Relaxed structures: Hf2Sn3S4Se6

In Hf2Sn3S4Se6, every Hf atom was replaced by Ti or Zr. Each began in the structure of Hf2Sn3S4Se6, and the atoms and the lattice relaxed within its symmetry.

Ti2Sn3S4Se6 (P3m1), relaxed in rev-vdW-DF2 (VASP):
{"group": "P3m1", "cell": {"a": 3.678, "c": 29.859}, "sites": [["S", "1b", "1/3", "2/3", 0.442], ["S", "1b", "1/3", "2/3", 0.6453], ["S", "1c", "2/3", "1/3", 0.3549], ["S", "1c", "2/3", "1/3", 0.7418], ["Se", "1b", "1/3", "2/3", 0.0607], ["Se", "1b", "1/3", "2/3", 0.2592], ["Se", "1b", "1/3", "2/3", 0.8471], ["Se", "1c", "2/3", "1/3", 0.1596], ["Se", "1c", "2/3", "1/3", 0.5399], ["Se", "1c", "2/3", "1/3", 0.9495], ["Sn", "1a", 0, 0, 0.005], ["Sn", "1a", 0, 0, 0.5952], ["Sn", "1a", 0, 0, 0.7917], ["Ti", "1a", 0, 0, 0.2095], ["Ti", "1a", 0, 0, 0.3986]]}

Zr2Sn3S4Se6 (P3m1), relaxed in rev-vdW-DF2 (VASP):
{"group": "P3m1", "cell": {"a": 3.766, "c": 30.102}, "sites": [["S", "1b", "1/3", "2/3", 0.4489], ["S", "1b", "1/3", "2/3", 0.6504], ["S", "1c", "2/3", "1/3", 0.3553], ["S", "1c", "2/3", "1/3", 0.7431], ["Se", "1b", "1/3", "2/3", 0.0536], ["Se", "1b", "1/3", "2/3", 0.2579], ["Se", "1b", "1/3", "2/3", 0.8457], ["Se", "1c", "2/3", "1/3", 0.152], ["Se", "1c", "2/3", "1/3", 0.5479], ["Se", "1c", "2/3", "1/3", 0.9452], ["Sn", "1a", 0, 0, 0.6017], ["Sn", "1a", 0, 0, 0.7918], ["Sn", "1a", 0, 0, 0.9994], ["Zr", "1a", 0, 0, 0.205], ["Zr", "1a", 0, 0, 0.4021]]}

Ti2Sn3S4Se6 (P3m1), held on the lattice of Hf2Sn3S4Se6, relaxed in r2SCAN+D3(BJ) (VASP):
{"group": "P3m1", "cell": {"a": 3.735, "c": 30.511}, "sites": [["S", "1b", "1/3", "2/3", 0.4395], ["S", "1b", "1/3", "2/3", 0.6422], ["S", "1c", "2/3", "1/3", 0.3565], ["S", "1c", "2/3", "1/3", 0.7444], ["Se", "1b", "1/3", "2/3", 0.0584], ["Se", "1b", "1/3", "2/3", 0.2569], ["Se", "1b", "1/3", "2/3", 0.8443], ["Se", "1c", "2/3", "1/3", 0.1623], ["Se", "1c", "2/3", "1/3", 0.5423], ["Se", "1c", "2/3", "1/3", 0.9531], ["Sn", "1a", 0, 0, 0.0057], ["Sn", "1a", 0, 0, 0.5948], ["Sn", "1a", 0, 0, 0.7918], ["Ti", "1a", 0, 0, 0.2097], ["Ti", "1a", 0, 0, 0.398]]}

Ti2Sn3S4Se6 (P3m1), held on the lattice of Hf2Sn3S4Se6, relaxed in rev-vdW-DF2 (VASP):
{"group": "P3m1", "cell": {"a": 3.75, "c": 30.22}, "sites": [["S", "1b", "1/3", "2/3", 0.4399], ["S", "1b", "1/3", "2/3", 0.6436], ["S", "1c", "2/3", "1/3", 0.3559], ["S", "1c", "2/3", "1/3", 0.7429], ["Se", "1b", "1/3", "2/3", 0.0601], ["Se", "1b", "1/3", "2/3", 0.2579], ["Se", "1b", "1/3", "2/3", 0.8457], ["Se", "1c", "2/3", "1/3", 0.1616], ["Se", "1c", "2/3", "1/3", 0.5407], ["Se", "1c", "2/3", "1/3", 0.9516], ["Sn", "1a", 0, 0, 0.0058], ["Sn", "1a", 0, 0, 0.5947], ["Sn", "1a", 0, 0, 0.7916], ["Ti", "1a", 0, 0, 0.2099], ["Ti", "1a", 0, 0, 0.398]]}
